Relaxed structures: Y6RhZn

One point defect at a time was put into Y6RhZn: Zn vacancy; Rh vacancy. The perfect cell has 32 atoms. Its lattice was held, and the atoms relaxed.

A neutral Zn vacancy in Y6RhZn (C2/m), 32-atom cell, relaxed in r2SCAN:
{"group": "C2/m", "cell": {"a": 13.966, "b": 13.966, "c": 9.71, "beta": 111.08}, "sites": [["Rh", "4g", 0, 0.251, 0], ["Rh", "4i", 0.249, 0.5, 0.9993], ["Y", "4i", 0.1226, 0, 0.4995], ["Y", "4i", 0.1262, 0.5, 0.4958], ["Y", "8j", 0.0772, 0.1231, 0.8164], ["Y", "8j", 0.078, 0.3744, 0.811], ["Y", "8j", 0.1265, 0.2481, 0.506], ["Y", "8j", 0.1694, 0.1233, 0.1846], ["Y", "8j", 0.1728, 0.3746, 0.1888], ["Zn", "2b", 0, 0.5, 0], ["Zn", "4e", 0.25, 0.25, 0]]}

A neutral Zn vacancy in Y6RhZn (C2/m), 32-atom cell, relaxed in PBEsol:
{"group": "C2/m", "cell": {"a": 13.948, "b": 13.948, "c": 9.186, "beta": 112.31}, "sites": [["Rh", "4g", 0, 0.2516, 0], ["Rh", "4i", 0.2479, 0.5, 0.9982], ["Y", "4i", 0.1241, 0, 0.5059], ["Y", "4i", 0.1266, 0.5, 0.4976], ["Y", "8j", 0.0748, 0.1228, 0.8104], ["Y", "8j", 0.0758, 0.3744, 0.8022], ["Y", "8j", 0.1261, 0.248, 0.5055], ["Y", "8j", 0.1718, 0.123, 0.1946], ["Y", "8j", 0.1744, 0.3745, 0.1957], ["Zn", "2b", 0, 0.5, 0], ["Zn", "4e", 0.25, 0.25, 0]]}

A neutral Rh vacancy in Y6RhZn (C2/m), 32-atom cell, relaxed in r2SCAN:
{"group": "C2/m", "cell": {"a": 13.966, "b": 13.966, "c": 9.71, "beta": 111.08}, "sites": [["Rh", "2b", 0, 0.5, 0], ["Rh", "4e", 0.25, 0.25, 0], ["Y", "4i", 0.1259, 0, 0.5072], ["Y", "4i", 0.1282, 0.5, 0.5094], ["Y", "8j", 0.0775, 0.3754, 0.8121], ["Y", "8j", 0.0794, 0.1274, 0.8086], ["Y", "8j", 0.1239, 0.249, 0.4954], ["Y", "8j", 0.1718, 0.3754, 0.1894], ["Y", "8j", 0.1751, 0.1276, 0.1904], ["Zn", "4g", 0, 0.2473, 0], ["Zn", "4i", 0.247, 0, 0.9997]]}

A neutral Rh vacancy in Y6RhZn (C2/m), 32-atom cell, relaxed in PBEsol:
{"group": "C2/m", "cell": {"a": 13.948, "b": 13.948, "c": 9.186, "beta": 112.31}, "sites": [["Rh", "2b", 0, 0.5, 0], ["Rh", "4e", 0.25, 0.25, 0], ["Y", "4i", 0.1259, 0, 0.5076], ["Y", "4i", 0.1271, 0.5, 0.5054], ["Y", "8j", 0.0757, 0.3752, 0.8035], ["Y", "8j", 0.0772, 0.127, 0.8031], ["Y", "8j", 0.1247, 0.2491, 0.4989], ["Y", "8j", 0.1735, 0.3748, 0.1961], ["Y", "8j", 0.1764, 0.1267, 0.1985], ["Zn", "4g", 0, 0.2478, 0], ["Zn", "4i", 0.248, 0, 0.0001]]}
